CaLa2Zn (Immm)

The starting structure is a calculated one from the Alexandria database (agm003173617).

We optimised the atoms and lattice with plane-wave r2SCAN in our DFT code, keeping the symmetry. We then ran the hybrid HSE06 (our DFT code) on the result. For comparison we relaxed it with PBEsol (our DFT code) and the machine-learned potential PET-OMat-S.

Computing times, on virtual CPUs of a shared AMD EPYC server
Method | k-points | One run
r2SCAN (our DFT code) | 10×10×10 | 99 s on 1 CPU
r2SCAN (VASP) | 10×10×10 | not given
PBEsol (our DFT code) | 10×10×10 | 59 s on 1 CPU
mBEEF (VASP) | 10×10×10 | not given
r2SCAN+D3(BJ) (our DFT code) | 10×10×10 | 42 s on 1 CPU
HSE06 (our DFT code) | 10×10×10 | 41 s on 12 CPUs
HSE03 (our DFT code) | 10×10×10 | 81 s on 12 CPUs
PET-OMat-S | n/a | under 1 s on 1 CPU
One run is the wall time to compute the 4-atom cell from scratch, at fixed geometry with those k-points, plus any analysis of its bands, orbitals and charges, which differs between methods.

The Fermi velocity is from interpolated bands, which at times puts it 10 to 20% too low. HSE06 tends to make a metal's bands too wide and its moments too large, so a GGA is often nearer to measurement. The density of states is a broadened average over interpolated bands, and can be 20% or more from the value at the Fermi level itself.

Property | Method and value
Formation energy (eV/atom) | r2SCAN gives −0.115, PBEsol gives −0.086, PET-OMat-S gives −0.097
Volume per atom (Å³) | r2SCAN gives 31.52, PBEsol gives 29.77, PET-OMat-S gives 32.10
Bulk modulus (GPa) | PBEsol gives 33, PET-OMat-S gives 27
Density of states at E_F (states/eV per atom) | r2SCAN gives 0.89, HSE06 gives 0.70, PBEsol gives 0.97
Shear modulus (GPa) | PBEsol gives 19, PET-OMat-S gives 15
Debye temperature from elasticity (K) | PBEsol gives 201, PET-OMat-S gives 182
Highest phonon at Γ (cm⁻¹) | PBEsol gives 155, PET-OMat-S gives 138
Mean Fermi velocity (10⁵ m/s) | r2SCAN gives 3.4, HSE06 gives 4.2, PBEsol gives 3.1

It has no band gap in r2SCAN, and the states at the Fermi level are mainly La d. It has none in HSE06 or HSE03 either.

At 0 K, PBEsol finds no imaginary vibration at the zone centre, though PET-OMat-S finds a vibration that is very soft or unstable.

The crystal is orthorhombic (Immm). Its primitive cell in extended XYZ format, in Å:
4
Lattice="-3.693 0 0 0 5.4529 0 1.8465 -2.7265 -6.2611" pbc="T T T"
Ca 0 0 0
Zn -1.846 2.726 0
La 0 2.726 -2.577
La -1.846 0 -3.684